Relaxed structures: Sn2S3Se

In a sheet of Sn2S3Se, every Sn atom was replaced by Ti, Ge or Zr. Each began in the structure of Sn2S3Se, and the atoms and the in-plane lattice relaxed within its symmetry.

A sheet of Sn2S3Se, relaxed in r2SCAN (VASP):
6
Lattice="6.4226 0 0 0 3.7126 0 0 0 16.1122" pbc="T T F"
S 2.143 0 6.52
S 5.349 1.856 6.528
Sn 0.01 0 7.977
Sn 3.201 1.856 7.975
S 1.074 1.856 9.42
Se 4.28 0 9.589

A sheet of Ge2S3Se, relaxed in r2SCAN (VASP):
6
Lattice="5.9929 0 0 0 3.466 0 0 0 15.9298" pbc="T T F"
S 1.998 0 6.514
S 4.99 1.733 6.524
Ge 0.014 0 7.888
Ge 2.982 1.733 7.891
S 1.009 1.733 9.25
Se 3.99 0 9.414

A sheet of Zr2S3Se, held on the lattice of Sn2S3Se, relaxed in r2SCAN (VASP):
6
Lattice="6.4225 0 0 0 3.7134 0 0 0 16.1122" pbc="T T F"
S 2.15 0 6.544
S 5.345 1.857 6.555
Zr 0.013 0 7.97
Zr 3.198 1.857 7.955
S 1.068 1.857 9.394
Se 4.283 0 9.59
